Relaxed structures: CaAu4In2

In CaAu4In2, every Ca atom was replaced by Mg, Sr or La. Each began in the structure of CaAu4In2, and the atoms and the lattice relaxed within its symmetry.

CaAu4In2 (I4/mmm), relaxed in N12 (VASP):
{"group": "I4/mmm", "cell": {"a": 7.091, "c": 5.721}, "sites": [["Au", "8h", 0.1979, 0.1979, 0.5], ["Ca", "2a", 0, 0, 0], ["In", "4d", 0, 0.5, 0.25]]}

CaAu4In2 (I4/mmm), relaxed in HSE06 (VASP):
{"group": "I4/mmm", "cell": {"a": 7.112, "c": 5.769}, "sites": [["Au", "8h", 0.1971, 0.1971, 0.5], ["Ca", "2a", 0, 0, 0], ["In", "4d", 0, 0.5, 0.25]]}

MgAu4In2 (I4/mmm), unstable to distortion according to a learned potential, relaxed in PBEsol (VASP):
{"group": "I4/mmm", "cell": {"a": 6.807, "c": 5.938}, "sites": [["Au", "8h", 0.2086, 0.2086, 0.5], ["In", "4d", 0, 0.5, 0.25], ["Mg", "2a", 0, 0, 0]]}

MgAu4In2 (I4/mmm), unstable to distortion according to a learned potential, relaxed in N12 (VASP):
{"group": "I4/mmm", "cell": {"a": 6.874, "c": 5.898}, "sites": [["Au", "8h", 0.2088, 0.2088, 0.5], ["In", "4d", 0, 0.5, 0.25], ["Mg", "2a", 0, 0, 0]]}

MgAu4In2 (I4/mmm), unstable to distortion according to a learned potential, relaxed in HSE06 (VASP):
{"group": "I4/mmm", "cell": {"a": 6.883, "c": 5.951}, "sites": [["Au", "8h", 0.2105, 0.2105, 0.5], ["In", "4d", 0, 0.5, 0.25], ["Mg", "2a", 0, 0, 0]]}

SrAu4In2 (I4/mmm), relaxed in PBEsol (VASP):
{"group": "I4/mmm", "cell": {"a": 7.148, "c": 5.724}, "sites": [["Au", "8h", 0.1942, 0.1942, 0.5], ["In", "4d", 0, 0.5, 0.25], ["Sr", "2a", 0, 0, 0]]}

SrAu4In2 (I4/mmm), relaxed in N12 (VASP):
{"group": "I4/mmm", "cell": {"a": 7.196, "c": 5.752}, "sites": [["Au", "8h", 0.1945, 0.1945, 0.5], ["In", "4d", 0, 0.5, 0.25], ["Sr", "2a", 0, 0, 0]]}

SrAu4In2 (I4/mmm), relaxed in HSE06 (VASP):
{"group": "I4/mmm", "cell": {"a": 7.206, "c": 5.814}, "sites": [["Au", "8h", 0.1941, 0.1941, 0.5], ["In", "4d", 0, 0.5, 0.25], ["Sr", "2a", 0, 0, 0]]}

LaAu4In2 (I4/mmm), relaxed in PBEsol (VASP):
{"group": "I4/mmm", "cell": {"a": 7.13, "c": 5.659}, "sites": [["Au", "8h", 0.1948, 0.1948, 0.5], ["In", "4d", 0, 0.5, 0.25], ["La", "2a", 0, 0, 0]]}

LaAu4In2 (I4/mmm), relaxed in N12 (VASP):
{"group": "I4/mmm", "cell": {"a": 7.186, "c": 5.668}, "sites": [["Au", "8h", 0.1944, 0.1944, 0.5], ["In", "4d", 0, 0.5, 0.25], ["La", "2a", 0, 0, 0]]}

LaAu4In2 (I4/mmm), relaxed in HSE06 (VASP):
{"group": "I4/mmm", "cell": {"a": 7.2, "c": 5.725}, "sites": [["Au", "8h", 0.1945, 0.1945, 0.5], ["In", "4d", 0, 0.5, 0.25], ["La", "2a", 0, 0, 0]]}
